Relaxed structures: ZrNbN2

Biaxial strain was applied to ZrNbN2 in the (001) plane. Positive strain is tensile. The atoms and the rest of the lattice relaxed, so that the only stress is the imposed one.

ZrNbN2 (P4/mmm), -1.5% biaxial strain in the (001) plane, relaxed in PBEsol (GPAW):
{"group": "P4/mmm", "cell": {"a": 3.104, "c": 4.482}, "sites": [["N", "1a", 0, 0, 0], ["N", "1d", 0.5, 0.5, 0.5], ["Nb", "1c", 0.5, 0.5, 0], ["Zr", "1b", 0, 0, 0.5]]}

ZrNbN2 (P4/mmm), -3% biaxial strain in the (001) plane, relaxed in PBEsol (GPAW):
{"group": "P4/mmm", "cell": {"a": 3.057, "c": 4.508}, "sites": [["N", "1a", 0, 0, 0], ["N", "1d", 0.5, 0.5, 0.5], ["Nb", "1c", 0.5, 0.5, 0], ["Zr", "1b", 0, 0, 0.5]]}

ZrNbN2 (P4/mmm), -4.5% biaxial strain in the (001) plane, relaxed in PBEsol (GPAW):
{"group": "P4/mmm", "cell": {"a": 3.01, "c": 4.534}, "sites": [["N", "1a", 0, 0, 0], ["N", "1d", 0.5, 0.5, 0.5], ["Nb", "1c", 0.5, 0.5, 0], ["Zr", "1b", 0, 0, 0.5]]}

ZrNbN2 (P4/mmm), -4.5% biaxial strain in the (001) plane, other dimensions held, relaxed in PBEsol (GPAW):
{"group": "P4/mmm", "cell": {"a": 3.01, "c": 4.455}, "sites": [["N", "1a", 0, 0, 0], ["N", "1d", 0.5, 0.5, 0.5], ["Nb", "1c", 0.5, 0.5, 0], ["Zr", "1b", 0, 0, 0.5]]}
